Monoclinic Li2Ge4Sb5As from first principles

Li2Ge4Sb5As was derived from CuGe2As3 (Imm2) by replacing 83.3% of the As by Sb in an ordered pattern, then replacing Cu by Li.

r2SCAN: meta-GGA DFT (our DFT code), gave the structure
PBEsol: plane-wave DFT (our DFT code), relaxed for itself
HSEsol+SOC: hybrid DFT (our DFT code), relaxed for itself
optB88-vdW: plane-wave DFT (VASP), at the r2SCAN geometry

Computing times, on virtual CPUs of a shared AMD EPYC server
Method | k-points | One run
r2SCAN (our DFT code) | 5×5×5 | 3 min on 1 CPU
PBEsol (our DFT code) | 5×5×5 | 1.7 min on 1 CPU
optB88-vdW (VASP) | 5×5×5 | not given
r2SCAN-L (VASP) | 5×5×5 | not given
r2SCAN+SOC (our DFT code) | 5×5×5 | 95 s on 4 CPUs
HSE06 (our DFT code) | 5×5×5 | 1.7 min on 8 CPUs
HSEsol+SOC (our DFT code) | 5×5×5 | 7.7 min on 16 CPUs
One run is the wall time to compute the 12-atom cell from scratch, at fixed geometry with those k-points, plus any analysis of its bands, orbitals and charges, which differs between methods.

HSEsol+SOC tends to make a metal's bands too wide and its moments too large, so a GGA is often nearer to measurement. HSEsol is HSE06's screened hybrid on PBEsol in place of PBE. The density of states is a broadened average over interpolated bands, and can be 20% or more from the value at the Fermi level itself.

{"space_group": "Cm (No. 8)", "abc_angstrom": [7.554, 12.73, 7.559], "angles": [90, 111.39, 90], "sites": [["Li", "2a", 0.9881, 0, 0.9657], ["Li", "2a", 0.5332, 0, 0.5131], ["Ge", "4b", 0.4855, 0.3413, 0.5144], ["Ge", "4b", 0.4823, 0.1667, 0.0175], ["Sb", "2a", 0.3605, 0, 0.1384], ["As", "2a", 0.8823, 0, 0.6192], ["Sb", "4b", 0.363, 0.3405, 0.1323], ["Sb", "4b", 0.3691, 0.1662, 0.6356]]}

Property | Method and value
Formation energy (eV/atom) | r2SCAN gives −0.074, PBEsol gives −0.005
Volume per atom (Å³) | r2SCAN gives 28.20, PBEsol gives 27.67, HSEsol+SOC gives 27.19
Bulk modulus (GPa) | PBEsol gives 37
Density of states within 0.4 eV of E_F (states/eV per atom) | r2SCAN gives 0.10, PBEsol gives 0.16, optB88-vdW gives 0.16
Shear modulus (GPa) | PBEsol gives 15
Debye temperature from elasticity (K) | PBEsol gives 193
Highest phonon at Γ (cm⁻¹) | r2SCAN gives 442, PBEsol gives 452

It has no band gap in r2SCAN. The machine-learned potential SevenNet-0 has no result, as it relaxes the crystal to another structure.

At 0 K, r2SCAN finds no imaginary vibration at the zone centre.